Relaxed structures: Ge2Si7C

One point defect at a time was put into Ge2Si7C: Si vacancy (site 1 of 7); Si vacancy (site 5 of 7). The perfect cell has 30 atoms. Its lattice was held, and the atoms relaxed.

A neutral Si vacancy (site 1 of 7) in Ge2Si7C (R3m), 30-atom cell, relaxed in r2SCAN (VASP):
29
Lattice="-5.616 -3.2424 0 5.616 -3.2424 0 1.872 1.0808 15.3334" pbc="T T T"
Si -3.687 -2.317 1.141
Si 3.638 -2.035 1.141
Ge 1.612 -3.284 2.038
Ge -0.166 -0.205 2.038
Ge -1.182 -2.844 2.106
Si 1.931 -3.243 4.445
Si 5.645 -3.19 4.445
Si -1.729 -3.16 4.466
Si 1.952 -1.035 5.175
Si 0.071 -4.293 5.343
Si 3.806 -4.277 5.343
Ge 1.902 -1.064 7.608
Ge 0.015 -4.335 7.725
Ge 3.742 -4.304 7.725
Si 0.03 -2.144 8.532
Si -3.738 -2.178 8.598
Si 3.732 -2.148 8.598
Si -3.786 -2.202 10.946
Si -0.022 -2.175 10.882
Si 3.688 -2.178 10.946
Si -1.895 -3.256 11.721
Si 1.823 -3.281 11.762
Si 5.558 -3.266 11.762
Si -1.872 -3.242 14.048
Si 1.387 -2.95 14.046
Si 0.011 -0.566 14.046
C 1.758 -1.147 14.361
C -0.169 -3.898 14.674
C -1.588 -1.44 14.674

A neutral Si vacancy (site 1 of 7) in Ge2Si7C (R3m), 30-atom cell, relaxed in PBEsol (VASP) (doubtful: it relaxed to a cell whose proportions differ from the given one's by over 8%):
29
Lattice="-5.6002 -3.2333 0 5.6002 -3.2333 0 1.8667 1.0778 15.3408" pbc="T T T"
Si -3.731 -2.16 1.191
Si 3.731 -2.151 1.191
Ge -1.57 -3.062 2.033
Ge 1.576 -3.069 2.027
Ge -0.003 -0.334 2.027
Si -1.854 -3.226 4.431
Si 1.856 -3.227 4.427
Si 0 -0.012 4.427
Si 0.002 -4.313 5.281
Si 3.732 -4.309 5.281
Si 1.869 -1.076 5.278
Ge 0.001 -4.321 7.675
Ge 3.725 -4.305 7.675
Ge 1.876 -1.073 7.674
Si 1.867 -5.388 8.592
Si -0.001 -2.156 8.567
Si 3.735 -2.155 8.592
Si -3.734 -2.159 10.937
Si 0 -2.155 10.919
Si 3.73 -2.155 10.937
Si -1.867 -3.233 11.764
Si 1.863 -3.23 11.763
Si 0.001 -0.005 11.763
Si -1.942 -3.277 14.12
Si 1.852 -3.128 14.118
Si 0.084 -0.066 14.118
C 1.866 -1.078 14.347
C -0.007 -4.294 14.648
C -1.856 -1.093 14.648

A neutral Si vacancy (site 5 of 7) in Ge2Si7C (R3m), 30-atom cell, relaxed in r2SCAN (VASP):
29
Lattice="-5.616 -3.2424 0 5.616 -3.2424 0 1.872 1.0808 15.3334" pbc="T T T"
Si -3.763 -2.172 1.111
Si 0.019 -2.174 1.107
Si 3.743 -2.139 1.107
Ge 1.896 -3.256 2.116
Ge -1.872 -3.215 2.116
Ge -0.025 -0.015 2.113
Si 1.888 -3.253 4.531
Si -1.873 -3.223 4.531
Si -0.019 -0.011 4.53
Si -0.001 -4.324 5.345
Si 1.871 -1.081 5.345
Si -1.873 -1.082 5.4
Ge 0 -4.324 7.758
Ge -1.87 -1.08 7.797
Ge 1.871 -1.081 7.758
Si -3.753 -2.167 8.661
Si 0.005 -2.16 8.663
Si 3.748 -2.158 8.663
Si -3.74 -2.159 11.019
Si 0.005 -2.165 11.023
Si 3.743 -2.155 11.023
Si -1.87 -3.239 11.833
Si 1.876 -3.243 11.833
Si 0.003 0.001 11.784
Si -1.873 -3.243 14.19
Si 1.871 -3.243 14.19
C -0.002 -3.642 14.741
C -2.466 -1.424 14.747
C 2.461 -1.423 14.741

A neutral Si vacancy (site 5 of 7) in Ge2Si7C (R3m), 30-atom cell, relaxed in PBEsol (VASP):
29
Lattice="-5.6002 -3.2333 0 5.6002 -3.2333 0 1.8667 1.0778 15.3408" pbc="T T T"
Si -3.746 -2.162 1.088
Si 0.014 -2.163 1.083
Si 3.734 -2.14 1.083
Ge -1.866 -3.21 2.109
Ge 1.887 -3.244 2.109
Ge -0.02 -0.012 2.107
Si -1.868 -3.212 4.523
Si 1.884 -3.245 4.523
Si -0.021 -0.012 4.524
Si -0.002 -4.312 5.349
Si 1.865 -1.079 5.349
Si -1.869 -1.079 5.409
Ge -0.002 -4.311 7.759
Ge -1.869 -1.079 7.803
Ge 1.866 -1.08 7.759
Si -3.748 -2.164 8.681
Si 0.005 -2.152 8.684
Si 3.739 -2.153 8.684
Si -3.751 -2.165 11.035
Si 3.754 -2.16 11.038
Si 0.006 -2.135 11.038
Si -1.864 -3.229 11.832
Si 1.872 -3.233 11.832
Si 0.002 0.001 11.905
Si -1.867 -3.233 14.193
Si 1.867 -3.234 14.193
C 0 -3.617 14.729
C -2.47 -1.426 14.736
C 2.468 -1.425 14.729
